Crystal record: Lu3Ni2Au (P4/mmm)

This crystal was derived from Y3Ni2Cu (P4/mmm) by replacing Cu by Au, then replacing Y by Lu.

How was it computed?
PBEsol: plane-wave DFT (our DFT code), gave the structure
HSE06: hybrid DFT (our DFT code), relaxed for itself
MACE-MPA-0: machine-learned potential, relaxed for itself
r2SCAN: meta-GGA DFT (VASP), relaxed for itself

Computing times, on virtual CPUs of a shared AMD EPYC server
Method | k-points | One run
PBEsol (our DFT code) | 11×11×4 | 30 s on 1 CPU
r2SCAN (VASP) | 11×11×4 | not given
HISS (our DFT code) | 9×9×3 | 35 s on 6 CPUs
HSE06 (our DFT code) | 9×9×3 | 38 s on 6 CPUs
MACE-MPA-0 | n/a | under 1 s on 1 CPU
PBEsol+DMFT (w2dynamics) | 12×12×4 | not given
One run is the wall time to compute the 6-atom cell from scratch, at fixed geometry with those k-points, plus any analysis of its bands, orbitals and charges, which differs between methods. DMFT's k-points and times are for primitive cells, which can have fewer atoms, and one run covers its bands and all the iterations of its loop.

The properties listed below are for a state with no moment on Ni. HSE06 tends to make a metal's bands too wide and its moments too large, so a GGA is often nearer to measurement. The density of states is a broadened average over interpolated bands, and can be 20% or more from the value at the Fermi level itself.

Where are the atoms?
The crystal is tetragonal, P4/mmm (No. 123), with a = 3.315 Å, c = 10.087 Å. Its sites are Ni 2h (1/2, 1/2, 0.1585); Au 1d (1/2, 1/2, 1/2); Lu 1a (0, 0, 0), 2g (0, 0, 0.3166).

What does the calculation predict?
Property | PBEsol | HSE06 | MACE-MPA-0 | r2SCAN
Formation energy (eV/atom) | −0.567 | −0.569 | −0.606 | −0.588
Volume per atom (Å³) | 18.47 | 19.34 | 19.46 | 18.98
Bulk modulus (GPa) | 106 | 96 | 86 | n/a
Density of states at E_F (states/eV per atom) | 0.64 | 0.48 | n/a | 0.62
Shear modulus (GPa) | 43 | 41 | 35 | n/a
Debye temperature from elasticity (K) | 233 | 229 | 213 | n/a
Highest phonon at Γ (cm⁻¹) | 144 | 140 | 114 | 146

It has no band gap in PBEsol, and the states at the Fermi level are mainly Lu d and Ni d. It has none in HISS or HSE06 either. Dynamical mean-field theory (PBEsol+DMFT in w2dynamics; U = 8.5 eV and J = 0.93 eV on Ni d; no 4f states) describes the paramagnet at 600 K. Such results depend on U and J. The paramagnet is a Fermi liquid. It has a mass enhancement of 1.1 and no large unscreened d moment.

What is known of its stability?
At 0 K, PBEsol finds no imaginary vibration at the zone centre.